Tetragonal Ca3Li2Al from first principles

This crystal was modelled from Ca3Mg2Al (P4/mmm) by replacing Mg by Li.

We optimised the atoms and lattice with plane-wave r2SCAN in our DFT code, keeping the symmetry. For comparison we relaxed it with PBEsol (our DFT code).

Computing times, on virtual CPUs of a shared AMD EPYC server
Method | k-points | One run
r2SCAN (our DFT code) | 11×11×3 | 35 s on 1 CPU
PBEsol (our DFT code) | 11×11×3 | 19 s on 1 CPU
SCAN (VASP) | 11×11×3 | not given
HSE06 (our DFT code) | 9×9×3 | 38 s on 4 CPUs
One run is the wall time to compute the 6-atom cell from scratch, at fixed geometry with those k-points, plus any analysis of its bands, orbitals and charges, which differs between methods.

The plasma energy is the unscreened one, from the bands' slopes on the Fermi surface, which was sampled on a fine grid of its own, and not on the k-mesh. It is not the plasmon's energy, which is shifted by transitions between bands. Among metals that have been measured, Drude fits to optical data mostly come within 10% of such values for simple and noble metals. They are up to about 40% lower for transition metals and their compounds, and lower still for strongly correlated ones. The mean over directions is a root mean square. The product ρλ of resistivity and mean free path follows from the Fermi surface alone, which was sampled on a fine grid of its own, and not on the k-mesh. It assumes one mean free path λ for all electrons, and gives neither ρ nor λ by itself. The smaller it is, the less resistivity a thin film's or wire's surfaces add. As a guide to real films it is rough: among metals that have been measured, fits to resistivity against thickness match it for some, and are larger for most, at times tenfold. The mean over directions is a harmonic one, and can be far from the value in any one direction: here the values in the basal plane and along c differ by a factor of up to 1.5.

The crystal is tetragonal (P4/mmm). Its primitive cell in POSCAR format:
Ca3Li2Al
1.0
3.8262 0 0
0 3.8262 0
0 0 12.0944
Li Al Ca
2 1 3
Direct
0.5 0.5 0.1784
0.5 0.5 0.8216
0.5 0.5 0.5
0 0 0
0 0 0.3508
0 0 0.6492

Property | r2SCAN | PBEsol
Formation energy (eV/atom) | −0.076 | −0.067
Volume per atom (Å³) | 29.51 | 28.26
Drude plasma energy (mean over directions), in eV | 4.48 | 4.26
Resistivity times mean free path, ρλ (mean over directions), in 10⁻¹⁶ Ω m² | 15.4 | 15.0

It has no band gap in r2SCAN. It has none in HSE06 either.

At 0 K, PBEsol finds an imaginary vibration in a supercell of 192 atoms, which may only come from too few k-points.